Relaxed structures: Ga4NAs2Sb

In Ga4NAs2Sb, one N atom in 4 was replaced by C, O or P. All runs used one cell of 32 atoms, in which the atoms and the lattice relaxed.

C substituting for N in Ga4NAs2Sb (I-4), 1 in 4, relaxed in r2SCAN (VASP):
{"group": "I-4", "cell": {"a": 7.76, "c": 21.986}, "sites": [["As", "4e", 0, 0, 0.2516], ["As", "4f", 0, 0.5, 0.502], ["As", "8g", 0.2476, 0.2506, 0.3756], ["C", "2d", 0, 0.5, 0.75], ["Ga", "8g", 0.0105, 0.7125, 0.1967], ["Ga", "8g", 0.0109, 0.2136, 0.4473], ["Ga", "8g", 0.0112, 0.2095, 0.9454], ["Ga", "8g", 0.0132, 0.7086, 0.6963], ["N", "2a", 0, 0, 0], ["N", "2b", 0, 0, 0.5], ["N", "2c", 0, 0.5, 0.25], ["Sb", "8g", 0.2479, 0.7513, 0.3752]]}

C substituting for N in Ga4NAs2Sb (I-4), 1 in 4, relaxed in PBEsol (VASP):
{"group": "I-4", "cell": {"a": 7.742, "c": 21.925}, "sites": [["As", "4e", 0, 0, 0.2517], ["As", "4f", 0, 0.5, 0.5023], ["As", "8g", 0.2477, 0.2503, 0.3755], ["C", "2d", 0, 0.5, 0.75], ["Ga", "8g", 0.0111, 0.2085, 0.9456], ["Ga", "8g", 0.0112, 0.7115, 0.197], ["Ga", "8g", 0.0115, 0.213, 0.4477], ["Ga", "8g", 0.0132, 0.7079, 0.6965], ["N", "2a", 0, 0, 0], ["N", "2b", 0, 0, 0.5], ["N", "2c", 0, 0.5, 0.25], ["Sb", "8g", 0.2472, 0.751, 0.3752]]}

O substituting for N in Ga4NAs2Sb (I-4), 1 in 4, relaxed in r2SCAN (VASP):
{"group": "I-4", "cell": {"a": 7.857, "c": 21.601}, "sites": [["As", "4e", 0, 0, 0.2483], ["As", "4f", 0, 0.5, 0.0007], ["As", "8g", 0.2485, 0.7496, 0.1247], ["Ga", "8g", 0.0105, 0.2099, 0.4463], ["Ga", "8g", 0.0107, 0.7091, 0.1959], ["Ga", "8g", 0.0119, 0.2113, 0.9468], ["Ga", "8g", 0.0122, 0.7204, 0.6952], ["N", "2a", 0, 0, 0], ["N", "2b", 0, 0, 0.5], ["N", "2c", 0, 0.5, 0.25], ["O", "2d", 0, 0.5, 0.75], ["Sb", "8g", 0.2486, 0.7504, 0.8752]]}

O substituting for N in Ga4NAs2Sb (I-4), 1 in 4, relaxed in PBEsol (VASP):
{"group": "I-4", "cell": {"a": 7.85, "c": 21.469}, "sites": [["As", "4e", 0, 0, 0.2478], ["As", "4f", 0, 0.5, 0.001], ["As", "8g", 0.2485, 0.7497, 0.1246], ["Ga", "8g", 0.0105, 0.2086, 0.4463], ["Ga", "8g", 0.0109, 0.7078, 0.1959], ["Ga", "8g", 0.0121, 0.2106, 0.9472], ["Ga", "8g", 0.0126, 0.7201, 0.6955], ["N", "2a", 0, 0, 0], ["N", "2b", 0, 0, 0.5], ["N", "2c", 0, 0.5, 0.25], ["O", "2d", 0, 0.5, 0.75], ["Sb", "8g", 0.2482, 0.7502, 0.8753]]}

P substituting for N in Ga4NAs2Sb (I-4), 1 in 4, relaxed in r2SCAN (VASP):
{"group": "I-4", "cell": {"a": 7.89, "c": 21.951}, "sites": [["As", "4e", 0, 0, 0.2498], ["As", "4f", 0, 0.5, 0.5048], ["As", "8g", 0.241, 0.7418, 0.1217], ["Ga", "8g", 0.0079, 0.2174, 0.4496], ["Ga", "8g", 0.0092, 0.7085, 0.196], ["Ga", "8g", 0.0121, 0.2085, 0.9451], ["Ga", "8g", 0.0162, 0.7402, 0.688], ["N", "2a", 0, 0, 0], ["N", "2b", 0, 0, 0.5], ["N", "2c", 0, 0.5, 0.25], ["P", "2d", 0, 0.5, 0.75], ["Sb", "8g", 0.2462, 0.253, 0.1228]]}

P substituting for N in Ga4NAs2Sb (I-4), 1 in 4, relaxed in PBEsol (VASP):
{"group": "I-4", "cell": {"a": 7.878, "c": 21.852}, "sites": [["As", "4e", 0, 0, 0.2494], ["As", "4f", 0, 0.5, 0.5053], ["As", "8g", 0.24, 0.7412, 0.1215], ["Ga", "8g", 0.0076, 0.2169, 0.4501], ["Ga", "8g", 0.0092, 0.7076, 0.1963], ["Ga", "8g", 0.0124, 0.2073, 0.9453], ["Ga", "8g", 0.0169, 0.7401, 0.688], ["N", "2a", 0, 0, 0], ["N", "2b", 0, 0, 0.5], ["N", "2c", 0, 0.5, 0.25], ["P", "2d", 0, 0.5, 0.75], ["Sb", "8g", 0.2462, 0.2529, 0.1228]]}
